Computed properties of WCr2N3 (P-6m2)

WCr2N3 was built from WMo2N3 (P-6m2; itself made from MoN by substitution) by replacing Mo by Cr.

Method
The geometry is from PBEsol (VASP, 520 eV cutoff) under symmetry constraints. Values from the machine-learned potential PET-OMat-S follow a separate relaxation.

Computing times, on virtual CPUs of a shared server
Method | k-points | One run
PBEsol (VASP) | 16×16×5 | 72 s on 1 CPU
rSCAN (VASP) | 16×16×5 | 3.1 min on 1 CPU
PET-OMat-S | n/a | under 1 s on 1 CPU
One run is the wall time to compute the 6-atom cell from scratch, at fixed geometry with those k-points, plus any analysis of its bands, orbitals and charges, which differs between methods.

The density of states is a broadened average over interpolated bands, and can be 20% or more from the value at the Fermi level itself. The properties listed below are for a state with no moment on Cr.

Structure
The crystal is hexagonal (P-6m2). Its primitive cell in POSCAR format:
WCr2N3
1.0
2.7521 0 0
-1.376 2.3834 0
0 0 7.9591
N Cr W
3 2 1
Direct
0.6667 0.3333 0.8236
0.6667 0.3333 0.1764
0.6667 0.3333 0.5
0 0 0.6571
0 0 0.3429
0 0 0

Properties
Property | PBEsol | PET-OMat-S
Formation energy (eV/atom) | −0.582 | −0.453
Volume per atom (Å³) | 8.70 | 9.02
Bulk modulus (GPa) | n/a | 224
Density of states at E_F (states/eV per atom) | 0.70 | n/a

It has no band gap in PBEsol, and the states at the Fermi level are mainly Cr d.

Stability
At 0 K, PET-OMat-S finds no imaginary vibration in a supercell of 24 atoms.